Relaxed structures: NbSSe

Biaxial strain was applied to a sheet of NbSSe in its plane. Positive strain is tensile. Only the atoms relaxed in the strained cells.

A sheet of NbSSe, -3% biaxial strain in its plane, relaxed in PBEsol (GPAW):
3
Lattice="3.2584 0 0 -1.6292 2.8218 0 0 0 16.2641" pbc="T T F"
S 1.629 0.941 6.492
Nb 0 1.881 8.03
Se 1.629 0.941 9.786

A sheet of NbSSe, -1.5% biaxial strain in its plane, relaxed in PBEsol (GPAW):
3
Lattice="3.3088 0 0 -1.6544 2.8655 0 0 0 16.2641" pbc="T T F"
S 1.654 0.955 6.511
Nb 0 1.91 8.029
Se 1.654 0.955 9.768
